Relaxed structures: GeSi2N4

One point defect at a time was put into GeSi2N4: Si vacancy (site 1 of 2); Ge vacancy; Si-on-Ge antisite. The perfect cell has 28 atoms. Its lattice was held, and the atoms relaxed.

A neutral Si vacancy (site 1 of 2) in GeSi2N4 (Cc), 28-atom cell, spin-polarized, relaxed in PBEsol (VASP):
27
Lattice="3.7487 0 5.3565 3.8118 -4.6659 -2.6774 3.8118 4.6659 -2.6774" pbc="T T T"
Si 7.116 1.157 -3.994
N 5.631 -2.258 -3.774
Si 7.138 -1.736 -3.011
N 3.981 -0.086 -2.724
N 6.894 -0.017 -2.704
N 4.716 2.603 -1.261
Si 6.159 3.497 -1.251
Ge 4.226 -0.677 -1.05
Ge 7.098 0.646 -0.985
N 7.521 2.436 -0.953
N 4.648 -2.469 -0.95
Si 6.175 -2.934 -0.341
N 5.489 0.34 -0.166
N 2.683 -0.385 -0.101
N 8.429 -0.226 -0.075
N 6.513 -2.02 1.084
N 3.587 2.025 1.153
Si 8.022 -1.158 1.334
Si 5.14 1.212 1.292
N 6.472 2.258 1.507
Ge 6.162 4.017 1.693
Si 5.289 -1.712 2.318
N 7.479 -4.45 2.633
N 5.112 0.016 2.59
N 2.31 0.053 2.667
N 5.733 -2.468 3.771
Ge 5.183 0.595 4.346
